Orthorhombic PdAu5InSb from first principles

PdAu5InSb was derived from Pd6InSb (P-6m2) by replacing 83.3% of the Pd by Au in an ordered pattern.

We optimised the atoms and lattice with plane-wave PBEsol in our DFT code, keeping the symmetry. For comparison we relaxed it with the hybrid HSE06 (our DFT code), the machine-learned potential MACE-MPA-0 and r2SCAN (our DFT code).

Computing times, on virtual CPUs of a shared AMD EPYC server
Method | k-points | One run
PBEsol (our DFT code) | 8×8×9 | 2.2 min on 1 CPU
r2SCAN (our DFT code) | 8×8×9 | 2 min on 1 CPU
MS1 (VASP) | 8×8×9 | not given
HSE06 (our DFT code) | 7×7×7 | 2.5 min on 8 CPUs
MACE-MPA-0 | n/a | under 1 s on 1 CPU
PBEsol+DMFT (w2dynamics) | 8×6×6 | not given
One run is the wall time to compute the 8-atom cell from scratch, at fixed geometry with those k-points, plus any analysis of its bands, orbitals and charges, which differs between methods. DMFT's k-points and times are for primitive cells, which can have fewer atoms, and one run covers its bands and all the iterations of its loop.

HSE06 tends to make a metal's bands too wide and its moments too large, so a GGA is often nearer to measurement. The density of states is a broadened average over interpolated bands, and can be 20% or more from the value at the Fermi level itself.

The crystal is orthorhombic (Amm2). Its primitive cell in POSCAR format:
PdAu5InSb
1.0
5.7934 0 0
-2.8967 5.2012 0
0 0 4.7624
Au Pd In Sb
5 1 1 1
Direct
0.5011 0.4943 0
0.9932 0.4943 0
0.5047 0.0094 0
0.8364 0.1713 0.5
0.335 0.1713 0.5
0.837 0.674 0.5
0.9914 0.9829 0
0.3346 0.6691 0.5

Property | PBEsol | HSE06 | MACE-MPA-0 | r2SCAN
Formation energy (eV/atom) | −0.115 | −0.148 | −0.110 | −0.092
Volume per atom (Å³) | 17.94 | 18.40 | 19.00 | 18.50
Bulk modulus (GPa) | 140 | n/a | 105 | 118
Density of states within 0.4 eV of E_F (states/eV per atom) | 0.33 | 0.28 | n/a | 0.30
Shear modulus (GPa) | 20 | n/a | 11 | 12
Debye temperature from elasticity (K) | 146 | n/a | 113 | 117

It has no band gap in PBEsol. It has none in HSE06 either. Dynamical mean-field theory (PBEsol+DMFT in w2dynamics; U = 5.1 eV and J = 0.7 eV on Pd d; a static U of 2 eV on Sb p) describes the paramagnet at 600 K. Such results depend on U and J, and some true Mott insulators stay metals. The paramagnet is a Fermi liquid. It has a mass enhancement of 1.0 and no large unscreened d moment.

At 0 K, PBEsol finds no imaginary vibration at the zone centre. Its PBEsol energy of mixing from Pd6InSb and Au6InSb in the P-6m2 structure is −14 meV/atom.